Relaxed structures: CoCu3

In CoCu3, every Co atom was replaced by Ni, Ru or Ir. Each began in the structure of CoCu3, and the atoms and the lattice relaxed within its symmetry.

RuCu3 (C2/m), held on the lattice of CoCu3, relaxed in PBEsol (VASP):
{"group": "C2/m", "cell": {"a": 8.324, "b": 2.456, "c": 4.393, "beta": 98.99}, "sites": [["Cu", "2b", 0, 0.5, 0], ["Cu", "4i", 0.2485, 0, 0.2441], ["Ru", "2c", 0, 0, 0.5]]}
